Relaxed structures: TiWNi2Si4

In TiWNi2Si4, every Ni atom was replaced by Co, Ru or Pt. Each began in the structure of TiWNi2Si4, and the atoms and the lattice relaxed within its symmetry.

TiWNi2Si4 (P2/m), unstable to distortion according to a learned potential, relaxed in r2SCAN (VASP):
{"group": "P2/m", "cell": {"a": 4.526, "b": 3.368, "c": 6.908, "beta": 90.38}, "sites": [["Ni", "1b", 0, 0.5, 0], ["Ni", "1f", 0, 0.5, 0.5], ["Si", "2m", 0.0748, 0, 0.2456], ["Si", "2n", 0.3428, 0.5, 0.7507], ["Ti", "1g", 0.5, 0, 0.5], ["W", "1d", 0.5, 0, 0]]}

TiWNi2Si4 (P2/m), unstable to distortion according to a learned potential, relaxed in PBEsol (VASP):
{"group": "P2/m", "cell": {"a": 4.471, "b": 3.371, "c": 6.897, "beta": 90.3}, "sites": [["Ni", "1b", 0, 0.5, 0], ["Ni", "1f", 0, 0.5, 0.5], ["Si", "2m", 0.0716, 0, 0.2462], ["Si", "2n", 0.353, 0.5, 0.7495], ["Ti", "1g", 0.5, 0, 0.5], ["W", "1d", 0.5, 0, 0]]}

TiWCo2Si4 (P2/m), spin-polarized, relaxed in PBEsol (VASP):
{"group": "P2/m", "cell": {"a": 5.05, "b": 2.828, "c": 7.178, "beta": 90.1}, "sites": [["Co", "1b", 0, 0.5, 0], ["Co", "1f", 0, 0.5, 0.5], ["Si", "2m", 0.1431, 0, 0.2491], ["Si", "2n", 0.2916, 0.5, 0.7487], ["Ti", "1d", 0.5, 0, 0], ["W", "1g", 0.5, 0, 0.5]]}

TiWRu2Si4 (P2/m), relaxed in PBEsol (VASP):
{"group": "P2/m", "cell": {"a": 5.216, "b": 2.893, "c": 7.321, "beta": 90.04}, "sites": [["Ru", "1b", 0, 0.5, 0], ["Ru", "1f", 0, 0.5, 0.5], ["Si", "2m", 0.1596, 0, 0.2509], ["Si", "2n", 0.3097, 0.5, 0.752], ["Ti", "1g", 0.5, 0, 0.5], ["W", "1d", 0.5, 0, 0]]}

TiWPt2Si4 (P2/m), relaxed in PBEsol (VASP):
{"group": "P2/m", "cell": {"a": 4.868, "b": 3.371, "c": 7.084, "beta": 90.35}, "sites": [["Pt", "1b", 0, 0.5, 0], ["Pt", "1f", 0, 0.5, 0.5], ["Si", "2m", 0.118, 0, 0.2501], ["Si", "2n", 0.3571, 0.5, 0.7477], ["Ti", "1d", 0.5, 0, 0], ["W", "1g", 0.5, 0, 0.5]]}

TiWRu2Si4 (P2/m), held on the lattice of TiWNi2Si4, relaxed in r2SCAN (VASP):
{"group": "P2/m", "cell": {"a": 4.527, "b": 3.367, "c": 6.908, "beta": 90.37}, "sites": [["Ru", "1b", 0, 0.5, 0], ["Ru", "1f", 0, 0.5, 0.5], ["Si", "2m", 0.0887, 0, 0.2447], ["Si", "2n", 0.3759, 0.5, 0.7512], ["Ti", "1g", 0.5, 0, 0.5], ["W", "1d", 0.5, 0, 0]]}

TiWRu2Si4 (P2/m), held on the lattice of TiWNi2Si4, relaxed in PBEsol (VASP):
{"group": "P2/m", "cell": {"a": 4.471, "b": 3.371, "c": 6.897, "beta": 90.3}, "sites": [["Ru", "1b", 0, 0.5, 0], ["Ru", "1f", 0, 0.5, 0.5], ["Si", "2m", 0.0824, 0, 0.2458], ["Si", "2n", 0.3856, 0.5, 0.7499], ["Ti", "1g", 0.5, 0, 0.5], ["W", "1d", 0.5, 0, 0]]}
